Crystal record: Be4HgS5 (R3m)

This crystal was built from Mg4HgS5 (R3m) by replacing Mg by Be.

Structure relaxed by r2SCAN in our DFT code. Also run on that structure: G0W0@r2SCAN (VASP). Relaxed separately: PBEsol (our DFT code).

Computing times, on virtual CPUs of a shared AMD EPYC server
Method | k-points | One run
r2SCAN (our DFT code) | 8×8×8 | 81 s on 1 CPU
PBEsol (our DFT code) | 8×8×8 | 38 s on 1 CPU
HSE06 (VASP) | 4×4×4 | not given
G0W0@r2SCAN (VASP) | 4×4×4 | not given
evGW0@PBEsol (VASP) | 4×4×4 | not given
One run is the wall time to compute the 10-atom cell from scratch, at fixed geometry with those k-points, plus any analysis of its bands, orbitals and charges, which differs between methods.

The G0W0@r2SCAN gap is rough, as its basis and k-mesh aren't fully converged. Spin-orbit coupling is left out of the properties listed below, though the crystal holds Hg. The formation energy's elemental references include the S8 molecule.

The crystal is trigonal, R3m (No. 160, hexagonal axes), with a = 3.548 Å, c = 44.954 Å. Its sites are Be 3a (0, 0, 0.0051), 3a (0, 0, 0.1905), 3a (0, 0, 0.4001), 3a (0, 0, 0.7953); S 3a (0, 0, 0.1440), 3a (0, 0, 0.3537), 3a (0, 0, 0.5388), 3a (0, 0, 0.7489), 3a (0, 0, 0.9590); Hg 3a (0, 0, 0.5935).

Property | Method and value
Band gap (eV) | r2SCAN gives 1.42, G0W0@r2SCAN gives 2.28, PBEsol gives 1.11
Formation energy (eV/atom) | r2SCAN gives −0.945, PBEsol gives −0.840
Volume per atom (Å³) | r2SCAN gives 16.34, PBEsol gives 16.00
Bulk modulus (GPa) | PBEsol gives 86
Harmonic-mean electron mass (m_e) | r2SCAN gives 0.556, PBEsol gives 0.458
Harmonic-mean hole mass (m_e) | r2SCAN gives 0.75, PBEsol gives 0.70

In r2SCAN the gap is direct; the valence edge is mainly S p; the conduction edge is mainly Hg s and S p. The self-consistent evGW0@PBEsol in the program VASP gives a band gap of 2.15 eV.

At 0 K, r2SCAN finds a vibration that is very soft or unstable, though PBEsol in the program VASP finds no imaginary vibration at the zone centre.